Orthorhombic AgCrTiS4 from first principles

AgCrTiS4 was derived from CuCrTiS4 (I212121) by replacing Cu by Ag.

Method
We optimised the atoms and lattice with plane-wave r2SCAN in VASP, keeping the symmetry. For comparison we relaxed it with PBEsol (VASP) and the machine-learned potential MACE-MPA-0.

Computing times, on virtual CPUs of a shared Intel Xeon server
Method | k-points | One run
r2SCAN (VASP) | 6×6×6 | 14 min on 16 CPUs
PBEsol (VASP) | 6×6×6 | 2.7 min on 16 CPUs
MACE-MPA-0 | n/a | under 1 s on 1 CPU
One run is the wall time to compute the 14-atom cell from scratch, at fixed geometry with those k-points, plus any analysis of its bands, orbitals and charges, which differs between methods.

The formation energy's elemental references include the S8 molecule. Bulk AgCrTiS4 was computed with parallel spins. At its relaxed geometry under PBEsol, one antiparallel start ends about 15 meV per magnetic atom higher, and no other order was tried.

Structure
data_AgCrTiS4
_symmetry_space_group_name_H-M 'Imma'
_symmetry_Int_Tables_number 74
_cell_length_a 7.196
_cell_length_b 7.325
_cell_length_c 10.203
_cell_angle_alpha 90
_cell_angle_beta 90
_cell_angle_gamma 90
loop_
_atom_site_label
_atom_site_fract_x
_atom_site_fract_y
_atom_site_fract_z
S1 0 0.0234 0.7384
S2 0.2207 0.25 0.5122
Ti1 0.25 0.25 0.75
Cr1 0 0 0.5
Ag1 0 0.25 0.1237

Ti has 6 S at 2.43 to 2.45 Å; Cr has 6 S at 2.43 to 2.44 Å; Ag has 4 S at 2.44 to 2.45 Å.

Properties
Property | r2SCAN | PBEsol | MACE-MPA-0
Band gap (eV) | 0.04 | 0.00 | n/a
Formation energy (eV/atom) | −1.068 | −0.854 | −0.829
Spin moment per atom (μB) | 0.43 | 0.43 | n/a
Volume per atom (Å³) | 19.21 | 18.39 | 19.64
Bulk modulus (GPa) | n/a | n/a | 84

The r2SCAN gap is so narrow that the bands may be crossed or inverted.

Experiment
A sample of this composition has been made, with a cell that fits P-3m1 (Laganovsky et al., 2008).

Stability
At 0 K, MACE-MPA-0 finds it unstable, with imaginary vibration at the zone centre (down to 67i cm⁻¹).